Relaxed structures: Ag3In2BiO6

In Ag3In2BiO6, one In atom in 6 was replaced by Al, Ti or Sn. All runs used one cell of 36 atoms, in which the atoms and the lattice relaxed.

Al substituting for In in Ag3In2BiO6 (C2/m), 1 in 6, relaxed in PBEsol:
36
Lattice="-1.6821 -4.827 6.2702 3.3392 3.8702 6.2702 -6.6965 3.8662 6.2824" pbc="T T T"
O -0.26 -0.065 2.115
In -0.031 1.885 3.137
O -1.606 0.712 4.159
Ag -0.182 -2.007 6.242
Ag -3.184 -1.759 6.223
Ag -1.674 0.865 6.221
Ag 1.728 1.203 6.321
Ag 0.012 3.679 6.303
Ag 3.245 3.823 6.323
O -0.039 -2.067 8.296
O -3.239 -1.866 8.283
O -5.047 0.865 8.331
O -1.78 1.033 8.278
O -3.246 3.924 8.323
O 1.744 1.234 8.385
O 0.179 3.663 8.36
In -3.349 0.003 9.41
Bi 0.006 0.037 9.407
In -6.735 0.054 9.441
Bi -5.067 2.904 9.45
In -1.623 2.901 9.386
Al 1.661 2.902 9.407
Bi 0.011 5.77 9.377
O 0.174 2.141 10.43
O -1.793 -1.054 10.519
O -5.037 -0.84 10.504
O -3.2 1.877 10.505
O -6.976 1.995 10.466
O -1.764 4.768 10.496
O -5.033 4.968 10.544
Ag -4.944 -0.805 12.548
Ag -3.347 1.961 12.548
Ag -1.775 4.685 12.548
O -3.494 2.046 14.592
In -5.042 0.98 15.686
O -4.935 2.855 16.819

Ti substituting for In in Ag3In2BiO6 (C2/m), 1 in 6, relaxed in PBEsol:
36
Lattice="-1.6836 -4.8575 6.3103 3.3649 3.8868 6.3103 -6.73 3.8856 6.3113" pbc="T T T"
O -0.269 -0.012 2.103
Bi -3.36 1.935 3.154
In -0.012 1.922 3.155
O -1.559 0.732 4.208
Ag -0.161 -1.999 6.291
Ag -3.204 -1.786 6.286
Ag -1.651 0.876 6.281
Ag 1.738 1.191 6.335
Ag 0.032 3.72 6.33
Ag 3.266 3.866 6.34
O -0.013 -2.039 8.365
O -3.254 -1.889 8.361
O -5.068 0.848 8.377
O -1.78 1.035 8.35
O 1.806 1.222 8.412
O 0.15 3.657 8.405
O -3.283 3.936 8.374
In -1.658 2.911 9.45
In -6.747 0.019 9.483
In -3.362 -0.001 9.458
Bi 0.002 0.005 9.466
Bi -5.057 2.915 9.468
Ti 1.68 2.911 9.466
In -3.367 5.832 9.474
O -3.27 1.899 10.549
O -7.004 1.958 10.527
O 0.153 2.176 10.52
O -1.761 -1.029 10.567
O -5.046 -0.875 10.558
O -1.779 4.779 10.556
O -5.057 4.981 10.572
Ag -4.974 -0.843 12.621
Ag -3.361 1.951 12.621
Ag -1.783 4.685 12.621
O -3.452 2.004 14.693
O -4.945 2.862 16.892

Sn substituting for In in Ag3In2BiO6 (C2/m), 1 in 6, relaxed in PBEsol:
36
Lattice="-1.7025 -4.8961 6.335 3.3889 3.9225 6.335 -6.7863 3.9181 6.3423" pbc="T T T"
O -0.214 0.036 2.059
Sn -1.697 -0.977 3.169
In -0.011 1.944 3.169
O -1.562 0.814 4.278
Ag -0.131 -2.027 6.33
Ag 1.749 1.151 6.318
Ag -0.001 3.777 6.343
Ag -3.28 -1.825 6.354
Ag -1.657 0.898 6.356
O -0.022 -2.073 8.403
O -3.31 -1.905 8.431
O -5.104 0.836 8.405
O -1.812 1.048 8.421
O 1.802 1.145 8.404
O 0.066 3.766 8.426
O -3.27 3.989 8.4
In -3.4 0.003 9.507
Bi -0.027 -0.031 9.504
Bi -5.054 2.941 9.464
In -1.685 2.941 9.51
In -3.394 5.879 9.508
Bi -5.115 -2.903 9.551
O -1.798 -1.047 10.604
O -5.099 -0.834 10.615
O -6.96 1.944 10.588
O -3.312 1.92 10.598
O 0.077 2.141 10.603
O -1.822 4.82 10.609
O -5.092 5.004 10.584
Ag 1.593 -0.978 12.651
Ag -5.006 -0.819 12.675
Ag -3.395 1.972 12.675
Ag -1.8 4.735 12.675
O -3.481 2.018 14.751
In -3.41 3.937 15.84
O -4.986 2.881 16.928
